Relaxed structures: HfTiS6

Sheets with different numbers of (001) layers were taken from layered HfTiS6, stacked as in the bulk. Indices refer to the conventional cell of the ordered crystal (Pm). Each sheet stands free in vacuum, and its atoms and in-plane lattice relaxed.

HfTiS6 (Pm), relaxed in PBE+D3(BJ) (GPAW):
{"group": "Pm", "cell": {"a": 4.979, "b": 3.485, "c": 8.776, "beta": 97.07}, "sites": [["Hf", "1a", 0.7175, 0, 0.3459], ["S", "1a", 0.1186, 0, 0.8286], ["S", "1a", 0.2406, 0, 0.4541], ["S", "1a", 0.5295, 0, 0.8242], ["S", "1b", 0.4619, 0.5, 0.1678], ["S", "1b", 0.7645, 0.5, 0.5605], ["S", "1b", 0.8827, 0.5, 0.1607], ["Ti", "1b", 0.2848, 0.5, 0.6583]]}

A sheet of HfTiS6 (Pm), 1 layer, relaxed in PBE+D3(BJ) (GPAW):
8
Lattice="3.4854 0 0 0 4.9963 0 0 0 18.8168" pbc="T T F"
S 0 0.761 6.508
S 0 2.814 6.508
Ti 1.743 1.787 7.985
S 1.743 4.286 8.836
S 0 1.787 9.759
Hf 0 4.286 10.707
S 1.743 0.342 12.294
S 1.743 3.233 12.294

A sheet of HfTiS6 (Pm), 2 layers, relaxed in PBE+D3(BJ) (GPAW):
16
Lattice="3.4845 0 0 0 4.9863 0 0 0 27.5265" pbc="T T F"
S 0 0.767 6.491
S 0 2.821 6.491
Ti 1.742 1.793 7.967
S 1.742 4.288 8.819
S 0 1.793 9.742
Hf 0 4.287 10.691
S 1.742 3.208 12.244
S 1.742 0.325 12.301
S 0 1.839 15.224
S 0 3.891 15.26
Ti 1.742 2.852 16.71
S 1.742 0.361 17.562
S 0 2.852 18.486
Hf 0 0.359 19.434
S 1.742 1.411 21.021
S 1.742 4.292 21.02
